Relaxed structures: V6C5

One point defect at a time was put into V6C5: C vacancy (site 2 of 3); V vacancy (site 2 of 2); N interstitial. The perfect cell has 33 atoms. Its lattice was held, and the atoms relaxed.

V6C5 (C2/m), relaxed in r2SCAN+rVV10:
{"group": "C2/m", "cell": {"a": 5.079, "b": 8.763, "c": 5.057, "beta": 109.67}, "sites": [["C", "2a", 0, 0, 0], ["C", "4g", 0, 0.3358, 0], ["C", "4h", 0, 0.1661, 0.5], ["V", "4i", 0.2318, 0, 0.7688], ["V", "8j", 0.2353, 0.18, 0.2448]]}

A neutral C vacancy (site 2 of 3) in V6C5 (C2/m), 33-atom cell, relaxed in r2SCAN:
32
Lattice="0.839 -4.3904 4.7702 0.839 4.3904 4.7702 -6.7946 0 4.7712" pbc="T T T"
V 0.067 -2.818 3.619
V 0.086 2.81 3.602
V -0.129 0 3.673
C 0.84 -1.445 4.783
C -6.773 -0.007 4.768
C -1.727 -0.007 4.774
C -4.25 1.419 4.771
V -0.953 -1.58 5.938
V -3.273 0.048 5.938
V -0.934 1.573 5.922
V -3.445 -2.861 5.967
V -3.475 2.826 5.955
C -2.565 -1.457 7.149
C -0.014 -2.921 7.155
C -2.558 1.463 7.158
C -5.096 2.933 7.163
C -0.014 2.91 7.156
V -4.216 1.53 8.345
V -1.608 2.82 8.329
V -1.662 -2.835 8.368
V -4.186 -1.564 8.357
V -1.845 0.013 8.447
C -0.867 -1.445 9.528
C -3.411 0.01 9.541
C -5.95 1.453 9.548
C -0.872 1.453 9.534
V -4.977 0.013 10.635
V 0.101 0 10.638
V -5.16 -2.835 10.714
V -5.214 2.82 10.753
C -4.265 1.463 11.924
V -3.549 0.048 13.144

A neutral C vacancy (site 2 of 3) in V6C5 (C2/m), 33-atom cell, relaxed in PBEsol:
32
Lattice="0.8349 -4.3584 4.7408 0.8349 4.3584 4.7408 -6.7436 0 4.7386" pbc="T T T"
V 0.062 -2.805 3.596
V -0.117 -0.001 3.642
V 0.079 2.798 3.583
C -6.723 -0.007 4.735
C -1.712 -0.007 4.744
C -4.217 1.407 4.739
C 0.836 -1.434 4.754
V -3.414 -2.844 5.922
V -0.935 -1.56 5.898
V -3.256 0.045 5.904
V -0.918 1.553 5.885
V -3.44 2.813 5.912
C -0.011 -2.902 7.111
C -2.544 -1.446 7.104
C -2.536 1.453 7.113
C -5.056 2.913 7.115
C -0.011 2.891 7.111
V -1.652 -2.822 8.315
V -4.16 -1.546 8.307
V -4.186 1.514 8.297
V -1.603 2.81 8.279
V -1.821 0.011 8.384
C -0.857 -1.434 9.467
C -3.383 0.008 9.48
C -5.904 1.441 9.488
C -0.861 1.441 9.472
V -5.113 -2.822 10.645
V -4.944 0.011 10.576
V 0.096 -0.001 10.58
V -5.162 2.81 10.681
C -4.229 1.453 11.847
V -3.509 0.045 13.056

A neutral C vacancy (site 2 of 3) in V6C5 (C2/m), 33-atom cell, relaxed in r2SCAN+rVV10:
32
Lattice="0.8377 -4.3813 4.7619 0.8377 4.3813 4.7619 -6.7806 0 4.7623" pbc="T T T"
V 0.065 -2.816 3.611
V 0.083 2.809 3.595
V -0.124 -0.001 3.663
C 0.838 -1.444 4.775
C -6.759 -0.007 4.759
C -1.723 -0.007 4.766
C -4.241 1.418 4.762
V -0.947 -1.573 5.929
V -3.272 0.046 5.929
V -0.929 1.565 5.913
V -3.464 2.825 5.945
V -3.436 -2.858 5.957
C -0.013 -2.916 7.143
C -2.559 -1.454 7.137
C -2.552 1.459 7.145
C -5.085 2.928 7.149
C -0.013 2.905 7.143
V -4.181 -1.557 8.341
V -4.209 1.524 8.329
V -1.609 2.82 8.315
V -1.661 -2.834 8.353
V -1.837 0.013 8.429
C -0.865 -1.444 9.511
C -3.404 0.01 9.524
C -5.937 1.452 9.531
C -0.87 1.452 9.517
V -4.97 0.013 10.619
V 0.098 -0.001 10.623
V -5.146 -2.834 10.696
V -5.198 2.82 10.733
C -4.255 1.459 11.903
V -3.535 0.046 13.119

A neutral V vacancy (site 2 of 2) in V6C5 (C2/m), 33-atom cell, relaxed in r2SCAN:
32
Lattice="0.839 -4.3904 4.7702 0.839 4.3904 4.7702 -6.7946 0 4.7712" pbc="T T T"
C -0.844 -1.462 2.38
V 0.053 2.801 3.549
V -0.172 0.047 3.628
V 0.111 -2.771 3.655
V -5.237 0.016 3.705
C 0.833 1.433 4.74
C -4.255 -1.439 4.778
C 0.834 -1.417 4.764
C -1.705 0.006 4.761
C -4.22 1.433 4.774
C 0.838 4.368 4.761
V -0.71 -4.38 5.855
V -3.262 0.007 5.857
V -0.93 1.59 5.937
V -3.49 -2.795 5.954
V -0.879 -1.594 5.96
V -3.496 2.801 5.952
C -0.019 -2.935 7.139
C -5.103 -2.925 7.175
C -2.563 -1.462 7.163
C -2.56 1.459 7.155
C -5.095 2.927 7.156
V -4.203 1.615 8.345
V -1.643 -2.796 8.378
V -4.187 -1.608 8.424
V -1.857 -0.01 8.449
V -1.629 2.792 8.377
C -0.867 -1.438 9.54
C -0.85 1.445 9.548
C -3.426 -0.018 9.555
V -5.008 -0.057 10.639
V -5.197 2.79 10.684

A neutral V vacancy (site 2 of 2) in V6C5 (C2/m), 33-atom cell, relaxed in PBEsol:
32
Lattice="0.8349 -4.3584 4.7408 0.8349 4.3584 4.7408 -6.7436 0 4.7386" pbc="T T T"
C -0.836 -1.452 2.367
V 0.047 2.792 3.538
V 0.102 -2.763 3.629
V -0.156 0.042 3.602
V -5.191 0.013 3.665
C -4.222 -1.428 4.741
C 0.835 -1.42 4.748
C -1.689 0.006 4.731
C -4.2 1.422 4.748
C 0.829 1.423 4.715
V -0.712 -4.349 5.83
V -3.246 0.006 5.826
V -3.454 -2.783 5.91
V -0.872 -1.571 5.918
V -0.914 1.568 5.898
V -3.46 2.79 5.911
C -5.064 -2.905 7.125
C 0.001 -2.91 7.09
C -2.542 -1.451 7.116
C -2.539 1.447 7.108
C -5.068 2.892 7.099
V -1.631 -2.784 8.324
V -4.176 1.593 8.292
V -1.621 2.782 8.324
V -4.16 -1.588 8.366
V -1.831 -0.009 8.387
C -0.856 -1.427 9.481
C -3.399 -0.015 9.49
C -0.842 1.433 9.489
C -5.901 4.348 9.482
V -4.972 -0.047 10.578
V -5.147 2.781 10.615

A neutral V vacancy (site 2 of 2) in V6C5 (C2/m), 33-atom cell, relaxed in r2SCAN+rVV10:
32
Lattice="0.8377 -4.3813 4.7619 0.8377 4.3813 4.7619 -6.7806 0 4.7623" pbc="T T T"
C -0.842 -1.458 2.377
V 0.051 2.8 3.544
V 0.107 -2.771 3.647
V -0.166 0.045 3.62
V -5.223 0.015 3.695
C 0.832 1.432 4.733
C -4.246 -1.438 4.769
C 0.834 -1.417 4.758
C -1.701 0.006 4.753
C -4.215 1.431 4.767
V -0.711 -4.37 5.849
V -3.259 0.007 5.85
V -3.479 -2.794 5.944
V -0.875 -1.586 5.949
V -0.925 1.582 5.928
V -3.486 2.799 5.942
C -0.014 -2.928 7.125
C -2.557 -1.459 7.15
C -2.555 1.455 7.142
C -5.088 2.917 7.14
C -5.092 -2.92 7.162
V -4.197 1.607 8.329
V -1.641 -2.794 8.362
V -4.182 -1.6 8.406
V -1.849 -0.01 8.431
V -1.629 2.79 8.361
C -0.864 -1.437 9.524
C -3.419 -0.018 9.537
C -0.848 1.443 9.531
C -5.941 4.363 9.518
V -5 -0.056 10.623
V -5.182 2.789 10.666

A neutral N interstitial in V6C5 (C2/m), 33-atom cell, relaxed in r2SCAN:
{"group": "C2/m", "cell": {"a": 9.687, "b": 8.781, "c": 8.302, "beta": 115.1}, "sites": [["C", "2c", 0, 0, 0.5], ["C", "4g", 0, 0.3341, 0], ["C", "4h", 0, 0.3348, 0.5], ["C", "4i", 0.1655, 0.5, 0.8328], ["C", "8j", 0.1671, 0.1642, 0.8327], ["C", "8j", 0.1672, 0.1667, 0.3347], ["N", "2a", 0, 0, 0], ["V", "4i", 0.0003, 0, 0.2644], ["V", "4i", 0.164, 0.5, 0.5998], ["V", "4i", 0.1673, 0.5, 0.0661], ["V", "8j", 0.0098, 0.3205, 0.7585], ["V", "8j", 0.1598, 0.1795, 0.5744], ["V", "8j", 0.1665, 0.1716, 0.09]]}

A neutral N interstitial in V6C5 (C2/m), 33-atom cell, relaxed in PBEsol:
{"group": "C2/m", "cell": {"a": 9.627, "b": 8.717, "c": 8.242, "beta": 115.11}, "sites": [["C", "2c", 0, 0, 0.5], ["C", "4g", 0, 0.3342, 0], ["C", "4h", 0, 0.3347, 0.5], ["C", "4i", 0.1656, 0.5, 0.8328], ["C", "8j", 0.167, 0.164, 0.8327], ["C", "8j", 0.1673, 0.1666, 0.3347], ["N", "2a", 0, 0, 0], ["V", "4i", 0.0006, 0, 0.2624], ["V", "4i", 0.1643, 0.5, 0.5986], ["V", "4i", 0.1669, 0.5, 0.067], ["V", "8j", 0.0089, 0.3216, 0.7573], ["V", "8j", 0.1601, 0.1782, 0.5755], ["V", "8j", 0.1668, 0.1713, 0.0889]]}

A neutral N interstitial in V6C5 (C2/m), 33-atom cell, relaxed in r2SCAN+rVV10:
{"group": "C2/m", "cell": {"a": 9.67, "b": 8.763, "c": 8.286, "beta": 115.11}, "sites": [["C", "2c", 0, 0, 0.5], ["C", "4g", 0, 0.3341, 0], ["C", "4h", 0, 0.3346, 0.5], ["C", "4i", 0.1656, 0.5, 0.8328], ["C", "8j", 0.167, 0.1643, 0.8327], ["C", "8j", 0.1672, 0.1666, 0.3347], ["N", "2a", 0, 0, 0], ["V", "4i", 0.0003, 0, 0.264], ["V", "4i", 0.1641, 0.5, 0.5992], ["V", "4i", 0.1673, 0.5, 0.0666], ["V", "8j", 0.0093, 0.321, 0.7581], ["V", "8j", 0.1601, 0.1789, 0.5748], ["V", "8j", 0.1667, 0.1716, 0.0898]]}
